Relaxed structures: Ca2Cu3Ga2

In Ca2Cu3Ga2, one Ga atom in 8 was replaced by Li, Zn or Sn. All runs used one cell of 28 atoms, in which the atoms and the lattice relaxed.

Ca2Cu3Ga2 (C2/m), relaxed in r2SCAN:
{"group": "C2/m", "cell": {"a": 10.758, "b": 4.026, "c": 6.915, "beta": 117.77}, "sites": [["Ca", "4i", 0.1338, 0.5, 0.7568], ["Cu", "2a", 0, 0, 0], ["Cu", "4i", 0.1541, 0, 0.4198], ["Ga", "4i", 0.1386, 0.5, 0.21]]}

Ca2Cu3Ga2 (C2/m), relaxed in PBEsol:
{"group": "C2/m", "cell": {"a": 10.626, "b": 3.992, "c": 6.895, "beta": 117.9}, "sites": [["Ca", "4i", 0.1336, 0.5, 0.7566], ["Cu", "2a", 0, 0, 0], ["Cu", "4i", 0.1515, 0, 0.421], ["Ga", "4i", 0.1391, 0.5, 0.2092]]}

Li substituting for Ga in Ca2Cu3Ga2 (C2/m), 1 in 8, relaxed in r2SCAN:
28
Lattice="-3.1843 3.9967 6.1628 3.1843 3.9967 -6.1628 -7.5689 -3.9967 -6.1998" pbc="T T T"
Cu -3.956 0 -9.75
Cu -2.544 1.964 -8.786
Ca -5.37 2.007 -7.733
Li -2.893 0 -7.362
Cu -7.514 0 -6.22
Cu -2.189 2.103 -6.159
Ga -6.752 -2.006 -4.924
Ga -6.752 2.006 -4.924
Ga -1.319 3.997 -4.754
Ca 0.967 1.966 -4.678
Ca -4.367 3.997 -4.745
Ca -4.447 0 -4.559
Cu -7.35 0 -3.641
Cu -1.877 1.959 -3.561
Cu -5.728 2.032 -2.623
Cu -0.238 3.997 -2.554
Ca -8.555 1.989 -1.57
Ca -3.191 3.997 -1.577
Ga -6.223 0 -1.405
Ca -3.187 0 -1.431
Ga -0.83 1.997 -1.297
Ga -0.83 5.996 -1.297
Cu -5.373 1.894 0.004
Ga -4.635 3.997 1.188
Ca -2.218 2.031 1.485
Cu -5.061 2.038 2.602
Cu -3.555 3.997 3.518
Cu -3.162 3.997 6.12

Li substituting for Ga in Ca2Cu3Ga2 (C2/m), 1 in 8, relaxed in PBEsol:
28
Lattice="-3.161 3.9689 6.1386 3.161 3.9689 -6.1386 -7.4488 -3.9689 -6.142" pbc="T T T"
Cu -3.912 0 -9.68
Cu -2.455 1.947 -8.732
Ca -5.27 1.993 -7.67
Li -2.861 0 -7.309
Cu -7.399 0 -6.16
Cu -2.132 2.08 -6.125
Ga -6.636 -1.992 -4.879
Ga -6.636 1.992 -4.879
Ca 0.971 1.954 -4.653
Ca -4.3 3.969 -4.7
Ga -1.287 3.969 -4.731
Ca -4.366 0 -4.528
Cu -7.257 0 -3.589
Cu -1.875 1.945 -3.531
Cu -5.616 2.022 -2.593
Cu -0.189 3.969 -2.55
Ca -3.152 3.969 -1.553
Ca -8.431 1.976 -1.531
Ga -6.14 0 -1.367
Ca -3.137 0 -1.417
Ga -0.822 1.987 -1.286
Ga -0.822 5.951 -1.286
Cu -5.293 1.889 0.014
Ga -4.561 3.969 1.194
Ca -2.19 2.015 1.485
Cu -5.036 2.024 2.608
Cu -3.495 3.969 3.502
Cu -3.144 3.969 6.097

Zn substituting for Ga in Ca2Cu3Ga2 (C2/m), 1 in 8, relaxed in r2SCAN:
28
Lattice="-3.2071 4.0206 6.1391 3.2071 4.0206 -6.1391 -7.5237 -4.0206 -6.1255" pbc="T T T"
Cu -3.96 0 -9.667
Cu -2.486 1.998 -8.71
Ca -5.299 2.004 -7.633
Zn -2.92 0 -7.372
Cu -7.504 0 -6.132
Cu -2.182 2.042 -6.121
Ga -6.713 -2.016 -4.847
Ga -6.713 2.016 -4.847
Ga -1.329 4.021 -4.811
Ca -4.361 4.021 -4.663
Ca -4.394 0 -4.592
Ca 0.986 2.001 -4.649
Cu -7.261 0 -3.563
Cu -1.843 1.999 -3.549
Cu -5.693 2.023 -2.571
Cu -0.281 4.021 -2.56
Ca -3.152 0 -1.458
Ca -8.506 2.017 -1.493
Ca -3.155 4.021 -1.514
Ga -6.18 0 -1.313
Ga -0.81 2.008 -1.284
Ga -0.81 6.033 -1.284
Cu -10.715 0 0
Cu -5.389 1.979 0.019
Ga -4.588 4.021 1.248
Ca -2.221 2.02 1.49
Cu -5.051 2.021 2.591
Cu -3.533 4.021 3.541

Zn substituting for Ga in Ca2Cu3Ga2 (C2/m), 1 in 8, relaxed in PBEsol:
28
Lattice="-3.1842 3.991 6.119 3.1842 3.991 -6.119 -7.4109 -3.991 -6.0745" pbc="T T T"
Cu -3.916 0 -9.607
Cu -2.402 1.984 -8.668
Ca -5.208 1.988 -7.58
Zn -2.872 0 -7.327
Cu -7.395 0 -6.08
Cu -2.132 2.026 -6.086
Ga -6.607 -2 -4.81
Ga -6.607 2 -4.81
Ga -1.295 3.991 -4.788
Ca -4.321 0 -4.561
Ca 0.987 1.986 -4.628
Ca -4.296 3.991 -4.624
Cu -7.182 0 -3.516
Cu -1.843 1.983 -3.519
Cu -0.235 3.991 -2.556
Cu -5.586 2.006 -2.549
Ca -8.392 2.003 -1.461
Ca -3.115 3.991 -1.495
Ca -3.107 0 -1.445
Ga -6.105 0 -1.279
Ga -0.803 1.995 -1.273
Ga -0.803 5.987 -1.273
Cu -10.581 0 0.031
Cu -5.317 1.965 0.033
Ga -4.522 3.991 1.254
Ca -2.197 2.005 1.491
Cu -5.027 2.007 2.6
Cu -3.471 3.991 3.528

Sn substituting for Ga in Ca2Cu3Ga2 (C2/m), 1 in 8, relaxed in r2SCAN:
28
Lattice="-3.1878 4.0915 6.0786 3.1878 4.0915 -6.0786 -7.6056 -4.0915 -6.1301" pbc="T T T"
Cu -4.374 0 -9.754
Cu -2.438 2.188 -8.697
Ca -5.399 2.103 -7.611
Sn -3.023 0 -7.486
Cu -7.59 0 -6.132
Cu -2.15 2.088 -6.073
Ga -6.819 -2.043 -4.824
Ga -6.819 2.043 -4.824
Ga -1.416 4.091 -4.76
Ca -4.432 0 -4.656
Ca 0.932 2.045 -4.614
Ca -4.504 4.091 -4.569
Cu -7.235 0 -3.562
Cu -1.905 2.028 -3.535
Cu -5.626 1.903 -2.619
Cu -0.225 4.091 -2.56
Ca -3.169 0 -1.496
Ca -8.587 1.988 -1.532
Ca -3.071 4.091 -1.5
Ga -0.809 2.05 -1.295
Ga -0.809 6.133 -1.295
Ga -6.236 0 -1.235
Cu -0.01 0 -0.022
Cu -5.338 2.003 0.005
Ga -4.553 4.091 1.278
Ca -2.256 2.046 1.465
Cu -5.093 2.063 2.544
Cu -3.523 4.091 3.535

Sn substituting for Ga in Ca2Cu3Ga2 (C2/m), 1 in 8, relaxed in PBEsol:
28
Lattice="-3.1289 4.0664 5.992 3.1289 4.0664 -5.992 -7.497 -4.0664 -6.0596" pbc="T T T"
Cu -4.74 0 -9.58
Cu -2.24 2.209 -8.589
Sn -2.994 0 -7.518
Ca -5.306 2.134 -7.509
Cu -7.462 0 -6.04
Cu -2.127 2.072 -6.002
Ga -6.748 -2.087 -4.693
Ca -4.372 0 -4.661
Ga -6.748 2.087 -4.693
Ca 0.873 1.968 -4.563
Ga -1.4 4.066 -4.595
Ca -4.447 4.066 -4.513
Cu -7.101 0 -3.51
Cu -2.016 1.971 -3.479
Cu -5.369 1.858 -2.597
Cu 0.139 4.066 -2.545
Ca -8.435 1.933 -1.517
Ca -3.002 4.066 -1.531
Ca -3.108 0 -1.433
Ga -0.777 2.071 -1.316
Ga -0.777 6.062 -1.316
Ga -6.119 0 -1.212
Cu -0.034 0 -0.013
Cu -5.255 1.995 -0.01
Ga -4.503 4.066 1.201
Ca -2.255 2.098 1.429
Cu -5.145 2.095 2.512
Cu -3.488 4.066 3.463
